Relaxed structures: CdIn2O4

In CdIn2O4, one Cd atom in 4 was replaced by V, Ge or Se. All runs used one cell of 28 atoms, in which the atoms and the lattice relaxed.

V substituting for Cd in CdIn2O4 (I41/amd), 1 in 4, spin-polarized, relaxed in r2SCAN:
{"group": "P-4m2", "cell": {"a": 6.473, "c": 9.197}, "sites": [["Cd", "1d", 0, 0, 0.5], ["Cd", "2g", 0, 0.5, 0.7486], ["In", "4j", 0, 0.2509, 0.1211], ["In", "4k", 0.2525, 0.5, 0.3727], ["O", "4j", 0, 0.2246, 0.8884], ["O", "4j", 0, 0.2794, 0.3535], ["O", "4k", 0.2499, 0.5, 0.1216], ["O", "4k", 0.2756, 0.5, 0.6109], ["V", "1b", 0.5, 0.5, 0]]}

V substituting for Cd in CdIn2O4 (I41/amd), 1 in 4, spin-polarized, relaxed in PBEsol:
{"group": "P-4m2", "cell": {"a": 6.471, "c": 9.18}, "sites": [["Cd", "1d", 0, 0, 0.5], ["Cd", "2g", 0, 0.5, 0.7485], ["In", "4j", 0, 0.251, 0.1207], ["In", "4k", 0.2527, 0.5, 0.3726], ["O", "4j", 0, 0.2252, 0.8877], ["O", "4j", 0, 0.2792, 0.3535], ["O", "4k", 0.2549, 0.5, 0.1191], ["O", "4k", 0.275, 0.5, 0.6114], ["V", "1b", 0.5, 0.5, 0]]}

V substituting for Cd in CdIn2O4 (I41/amd), 1 in 4, spin-polarized, relaxed in r2SCAN+rVV10:
{"group": "P-4m2", "cell": {"a": 6.453, "c": 9.17}, "sites": [["Cd", "1d", 0, 0, 0.5], ["Cd", "2g", 0, 0.5, 0.7486], ["In", "4j", 0, 0.251, 0.1212], ["In", "4k", 0.2524, 0.5, 0.3728], ["O", "4j", 0, 0.2248, 0.8882], ["O", "4j", 0, 0.279, 0.3538], ["O", "4k", 0.2498, 0.5, 0.1218], ["O", "4k", 0.2754, 0.5, 0.611], ["V", "1b", 0.5, 0.5, 0]]}

Ge substituting for Cd in CdIn2O4 (I41/amd), 1 in 4, relaxed in r2SCAN:
{"group": "P-4m2", "cell": {"a": 6.507, "c": 9.199}, "sites": [["Cd", "1d", 0, 0, 0.5], ["Cd", "2g", 0, 0.5, 0.7503], ["Ge", "1b", 0.5, 0.5, 0], ["In", "4j", 0, 0.2497, 0.1247], ["In", "4k", 0.2502, 0.5, 0.375], ["O", "4j", 0, 0.2234, 0.8882], ["O", "4j", 0, 0.2768, 0.3609], ["O", "4k", 0.2291, 0.5, 0.135], ["O", "4k", 0.2762, 0.5, 0.6117]]}

Ge substituting for Cd in CdIn2O4 (I41/amd), 1 in 4, relaxed in PBEsol:
{"group": "P-4m2", "cell": {"a": 6.5, "c": 9.184}, "sites": [["Cd", "1d", 0, 0, 0.5], ["Cd", "2g", 0, 0.5, 0.7502], ["Ge", "1b", 0.5, 0.5, 0], ["In", "4j", 0, 0.2498, 0.1246], ["In", "4k", 0.2504, 0.5, 0.3749], ["O", "4j", 0, 0.2241, 0.8878], ["O", "4j", 0, 0.2763, 0.361], ["O", "4k", 0.2321, 0.5, 0.1334], ["O", "4k", 0.2754, 0.5, 0.6121]]}

Ge substituting for Cd in CdIn2O4 (I41/amd), 1 in 4, relaxed in r2SCAN+rVV10:
{"group": "P-4m2", "cell": {"a": 6.487, "c": 9.169}, "sites": [["Cd", "1d", 0, 0, 0.5], ["Cd", "2g", 0, 0.5, 0.7503], ["Ge", "1b", 0.5, 0.5, 0], ["In", "4j", 0, 0.2497, 0.1247], ["In", "4k", 0.2503, 0.5, 0.375], ["O", "4j", 0, 0.2236, 0.888], ["O", "4j", 0, 0.2765, 0.361], ["O", "4k", 0.2298, 0.5, 0.1346], ["O", "4k", 0.2759, 0.5, 0.6118]]}

Se substituting for Cd in CdIn2O4 (I41/amd), 1 in 4, relaxed in r2SCAN:
28
Lattice="-4.5938 -0.0714 4.6669 -4.6084 -0.0693 -4.6819 -0.1337 -9.1895 0.0007" pbc="T T T"
O -5.714 -8.269 -3.572
In -3.568 -8.067 -3.469
In -5.747 -1.282 -3.522
O -3.491 -5.908 -3.317
Cd -7.025 -7.003 -2.302
O -5.881 -1.384 -1.372
O -3.469 -8.013 -1.263
In -5.825 -3.585 -1.26
O -1.409 -5.886 -1.245
In -1.265 -8.035 -1.101
In -3.614 -5.842 -1.098
O -8.262 -8.266 -0.979
O -5.819 -5.751 -0.95
O -3.773 -3.749 -0.93
Cd -4.678 -0.132 0.011
O -5.911 -3.572 1
O -8.058 -1.28 0.976
O -3.752 -5.691 1.132
In -3.475 -3.505 1.107
In -5.917 -5.831 1.231
O -1.303 -3.391 1.259
O -3.308 -1.322 1.257
O -6.002 -8.005 1.359
Se -6.579 -2.054 1.88
O -3.399 -3.371 3.282
In -3.424 -1.166 3.408
O -5.51 -1.039 3.746
Cd -4.624 -4.665 4.598

Se substituting for Cd in CdIn2O4 (I41/amd), 1 in 4, relaxed in PBEsol:
28
Lattice="-4.6011 -0.0684 4.6426 -4.6092 -0.0394 -4.6506 -0.101 -9.1882 0.0272" pbc="T T T"
O -5.715 -8.247 -3.546
In -5.752 -1.256 -3.501
In -3.556 -8.044 -3.434
O -3.468 -5.885 -3.291
Cd -7.01 -6.976 -2.269
O -5.874 -1.351 -1.341
O -3.451 -8.001 -1.231
O -1.385 -5.875 -1.214
In -5.799 -3.55 -1.22
In -1.249 -8.03 -1.09
In -3.592 -5.824 -1.075
O -8.263 -8.24 -0.971
O -5.8 -5.723 -0.935
O -3.737 -3.721 -0.925
Cd -4.672 -0.111 0.028
O -8.106 -1.212 0.984
O -3.727 -5.69 1.147
O -5.837 -3.546 1.066
In -3.464 -3.506 1.13
In -5.897 -5.811 1.243
O -1.29 -3.389 1.263
O -3.313 -1.318 1.255
O -5.99 -7.989 1.358
Se -6.574 -2.009 1.916
O -3.373 -3.37 3.311
In -3.417 -1.167 3.406
O -5.55 -1.078 3.665
Cd -4.615 -4.663 4.598

Se substituting for Cd in CdIn2O4 (I41/amd), 1 in 4, relaxed in r2SCAN+rVV10:
28
Lattice="-4.5781 -0.0692 4.649 -4.593 -0.0645 -4.6643 -0.1268 -9.1571 0.0031" pbc="T T T"
O -5.695 -8.237 -3.56
In -3.551 -8.038 -3.455
In -5.725 -1.276 -3.508
O -3.479 -5.884 -3.303
Cd -6.996 -6.972 -2.297
O -5.858 -1.373 -1.361
O -3.453 -7.986 -1.256
In -5.801 -3.568 -1.254
O -1.4 -5.862 -1.235
In -1.257 -8.006 -1.096
In -3.598 -5.819 -1.093
O -8.23 -8.23 -0.977
O -5.797 -5.728 -0.945
O -3.749 -3.726 -0.938
Cd -4.661 -0.124 0.011
O -5.874 -3.559 1.008
O -8.04 -1.265 0.975
O -3.733 -5.669 1.128
In -3.464 -3.488 1.101
In -5.893 -5.803 1.23
O -1.297 -3.382 1.254
O -3.297 -1.312 1.251
O -5.974 -7.973 1.354
Se -6.554 -2.038 1.887
O -3.385 -3.358 3.275
In -3.41 -1.16 3.398
O -5.501 -1.043 3.721
Cd -4.603 -4.647 4.582
